Orthorhombic NbW2C3 from first principles

NbW2C3 was derived from NbW2N3 (Amm2; itself made from WN by substitution) by replacing N by C.

Method
VASP relaxed the cell in PBEsol, with PBE PAW potentials (C, Nb_sv, W_sv), a 520 eV cutoff, Gaussian smearing of 0.1 eV. A copy was also relaxed with the machine-learned potential PET-OMat-S.

Computing times, on virtual CPUs of a shared server
Method | k-points | One run
PBEsol (VASP) | 13×14×13 | 2.8 min on 6 CPUs
PET-OMat-S | n/a | under 1 s on 1 CPU
One run is the wall time to compute the 6-atom cell from scratch, at fixed geometry with those k-points, plus any analysis of its bands, orbitals and charges, which differs between methods.

The density of states is a broadened average over interpolated bands, and can be 20% or more from the value at the Fermi level itself. The formation energy's elemental references include diamond-cubic C.

Structure
The crystal is orthorhombic, Amm2 (No. 38), with a = 2.838 Å, b = 2.939 Å, c = 15.297 Å. Its sites are C 2a (0, 0, 0.5556), 2a (0, 0, 0.2184), 2a (0, 0, 0.8930); Nb 2b (1/2, 0, 0.3343); W 2b (1/2, 0, 0.0008), 2b (1/2, 0, 0.6646).

Properties
Method | Formation energy (eV/atom) | Volume per atom (Å³) | Bulk modulus (GPa) | Density of states at E_F (states/eV per atom)
PBEsol | −0.213 | 10.63 | n/a | 0.47
PET-OMat-S | −0.191 | 10.94 | 340 | n/a

It has no band gap in PBEsol, and the states at the Fermi level are mainly W d and Nb d.

Stability
At 0 K, PET-OMat-S finds no imaginary vibration in a supercell of 24 atoms.